Crystal record: NbMn8Ni3 (P3m1)

This crystal was built from NbMn8Ru3 (P3m1) by replacing Ru by Co, then replacing Co by Ni.

How was it computed?
The geometry is from PBEsol (our DFT code, 420 eV cutoff) under symmetry constraints. Single-point runs followed with LDA (VASP). Values from the machine-learned potential SevenNet-l3i5 follow a separate relaxation.

Computing times, on virtual CPUs of a shared AMD EPYC server
Method | k-points | One run
PBEsol (our DFT code) | 8×8×4 | 88 s on 2 CPUs
LDA (VASP) | 8×8×4 | not given
r2SCAN (our DFT code) | 8×8×4 | 2.3 min on 1 CPU
SevenNet-l3i5 | n/a | under 1 s on 1 CPU
PBEsol+DMFT (w2dynamics) | 10×10×6 | not given
One run is the wall time to compute the 12-atom cell from scratch, at fixed geometry with those k-points, plus any analysis of its bands, orbitals and charges, which differs between methods. DMFT's k-points and times are for primitive cells, which can have fewer atoms, and one run covers its bands and all the iterations of its loop.

The formation energy's elemental references include antiferromagnetic fcc Mn. The spins were started parallel, and another order may lie lower.

What does the calculation predict?
Property | Method and value
Formation energy (eV/atom) | PBEsol gives 0.045, SevenNet-l3i5 gives 0.011
Spin moment per atom (μB) | PBEsol gives 0.07, LDA gives 0.00
Volume per atom (Å³) | PBEsol gives 11.25, SevenNet-l3i5 gives 11.65
Bulk modulus (GPa) | SevenNet-l3i5 gives 258

It has no band gap in PBEsol, and the states at the Fermi level are mainly Mn d and Ni d. PBEsol in the program GPAW has no result, as it didn't converge within the allowed steps. The hybrid HSE06 in our DFT code has no result, as its electronic state failed the program's own checks. Dynamical mean-field theory (PBEsol+DMFT in w2dynamics; U = 6 eV and J = 0.76 eV on Mn d; U = 3 eV and J = 0.48 eV on Nb d; U = 8.5 eV and J = 0.93 eV on Ni d) describes the paramagnet at 600 K. Such results depend on U and J. The paramagnet is a Fermi liquid. It has a mass enhancement of 1.7 and no large unscreened d moment.

What is known of its stability?
At 0 K, r2SCAN in our DFT code finds it unstable, with imaginary vibration at the zone centre (down to 49i cm⁻¹). In PBEsol it is unstable against its elements.

Where are the atoms?
The crystal is trigonal, P3m1 (No. 156), with a = 4.578 Å, c = 7.437 Å. Its sites are Mn 1b (1/3, 2/3, 0.063), 1b (1/3, 2/3, 0.565), 3d (0.1595, 0.3190, 0.318), 3d (0.5097, 0.0194, 0.803); Nb 1a (0, 0, 0.003); Ni 1a (0, 0, 0.632), 1c (2/3, 1/3, 0.139), 1c (2/3, 1/3, 0.488).